Relaxed structures: MnCo2Ni8

In MnCo2Ni8, every Ni atom was replaced by Fe, Pd or Pt. Each began in the structure of MnCo2Ni8, and the atoms and the lattice relaxed within its symmetry.

MnCo2Pt8 (C2/m), held on the lattice of MnCo2Ni8, spin-polarized, relaxed in PBEsol (VASP):
{"group": "C2/m", "cell": {"a": 12.581, "b": 3.477, "c": 5.486, "beta": 104.9}, "sites": [["Co", "4i", 0.2264, 0.5, 0.6311], ["Mn", "2a", 0, 0, 0], ["Pt", "4i", 0.0459, 0.5, 0.7338], ["Pt", "4i", 0.0969, 0, 0.4542], ["Pt", "4i", 0.1398, 0.5, 0.1921], ["Pt", "4i", 0.1816, 0, 0.9137]]}
